Relaxed structures: LaYAg2

Films of LaYAg2 with (110) faces were cut to different thicknesses. Each has the bulk's composition, and bare surfaces. The in-plane lattice was held at the bulk's, and all atoms relaxed.

The (110) surface of LaYAg2 (Fm-3m), 5.2 Å film, relaxed in r2SCAN:
8
Lattice="5.2741 0 0 0 7.4587 0 0 0 15.5984" pbc="T T F"
La 2.637 3.729 6.208
Y 2.637 0 6.78
Ag 0 1.627 6.777
Ag 0 5.832 6.777
Ag 2.637 2.103 8.821
Y 0 3.729 8.818
Ag 2.637 5.356 8.821
La 0 0 9.39

The (110) surface of LaYAg2 (Fm-3m), 5.2 Å film, relaxed in PBEsol:
8
Lattice="5.1996 0 0 0 7.3534 0 0 0 15.5984" pbc="T T F"
La 2.6 3.677 6.225
Y 2.6 0 6.736
Ag 0 1.616 6.816
Ag 0 5.737 6.816
Ag 2.6 2.061 8.782
Ag 2.6 5.293 8.782
Y 0 3.677 8.862
La 0 0 9.374

The (110) surface of LaYAg2 (Fm-3m), 7.8 Å film, relaxed in r2SCAN:
12
Lattice="5.2741 0 0 0 7.4587 0 0 0 18.1968" pbc="T T F"
La 2.637 3.729 6.354
Y 2.637 0 6.625
Ag 0 1.814 6.672
Ag 0 5.645 6.672
La 0 0 9.098
Ag 2.637 2.083 9.098
Y 0 3.729 9.098
Ag 2.637 5.375 9.098
Ag 0 1.814 11.525
Ag 0 5.645 11.525
Y 2.637 0 11.572
La 2.637 3.729 11.843

The (110) surface of LaYAg2 (Fm-3m), 7.8 Å film, relaxed in PBEsol:
12
Lattice="5.1996 0 0 0 7.3534 0 0 0 18.1968" pbc="T T F"
La 2.6 3.677 6.371
Y 2.6 0 6.669
Ag 0 1.801 6.704
Ag 0 5.553 6.704
La 0 0 9.098
Ag 2.6 2.071 9.098
Y 0 3.677 9.098
Ag 2.6 5.282 9.098
Y 2.6 0 11.528
Ag 0 1.801 11.492
Ag 0 5.553 11.492
La 2.6 3.677 11.826

The (110) surface of LaYAg2 (Fm-3m), 10.4 Å film, relaxed in r2SCAN:
16
Lattice="5.2741 0 0 0 7.4587 0 0 0 20.7952" pbc="T T F"
La 2.637 3.729 6.22
Y 2.637 0 6.535
Ag 0 1.744 6.731
Ag 0 5.715 6.731
Ag 2.637 1.988 8.8
Ag 2.637 5.471 8.8
Y 0 3.729 9.039
La 0 0 9.278
La 2.637 3.729 11.517
Y 2.637 0 11.756
Ag 0 1.742 11.995
Ag 0 5.717 11.995
Ag 2.637 1.985 14.064
Ag 2.637 5.473 14.064
Y 0 3.729 14.26
La 0 0 14.575

The (110) surface of LaYAg2 (Fm-3m), 10.4 Å film, relaxed in PBEsol:
16
Lattice="5.1996 0 0 0 7.3534 0 0 0 20.7952" pbc="T T F"
La 2.6 3.677 6.262
Y 2.6 0 6.563
Ag 0 1.731 6.795
Ag 0 5.622 6.795
Ag 2.6 1.956 8.805
Ag 2.6 5.397 8.805
Y 0 3.677 9.087
La 0 0 9.304
La 2.6 3.677 11.491
Y 2.6 0 11.708
Ag 0 1.721 11.99
Ag 0 5.633 11.99
Ag 2.6 1.946 14
Ag 2.6 5.408 14
Y 0 3.677 14.232
La 0 0 14.533

The (110) surface of LaYAg2 (Fm-3m), 13.0 Å film, relaxed in r2SCAN:
20
Lattice="5.2741 0 0 0 7.4587 0 0 0 23.3935" pbc="T T F"
La 2.637 3.729 6.236
Y 2.637 0 6.572
Ag 0 1.751 6.675
Ag 0 5.708 6.675
Ag 2.637 2.015 8.907
Ag 2.637 5.443 8.907
Y 0 3.729 9.006
La 0 0 9.224
Y 2.637 0 11.697
Ag 0 1.972 11.697
La 2.637 3.729 11.697
Ag 0 5.487 11.697
La 0 0 14.169
Y 0 3.729 14.388
Ag 2.637 2.015 14.486
Ag 2.637 5.443 14.486
Ag 0 1.751 16.719
Ag 0 5.708 16.719
Y 2.637 0 16.821
La 2.637 3.729 17.158

The (110) surface of LaYAg2 (Fm-3m), 13.0 Å film, relaxed in PBEsol:
20
Lattice="5.1996 0 0 0 7.3534 0 0 0 23.3935" pbc="T T F"
La 2.6 3.677 6.293
Y 2.6 0 6.621
Ag 0 1.728 6.757
Ag 0 5.625 6.757
Ag 2.6 1.99 8.926
Ag 2.6 5.364 8.926
Y 0 3.677 9.056
La 0 0 9.276
Y 2.6 0 11.697
Ag 0 1.957 11.697
La 2.6 3.677 11.697
Ag 0 5.396 11.697
La 0 0 14.118
Y 0 3.677 14.338
Ag 2.6 1.99 14.467
Ag 2.6 5.364 14.467
Ag 0 1.728 16.636
Ag 0 5.625 16.636
Y 2.6 0 16.773
La 2.6 3.677 17.101
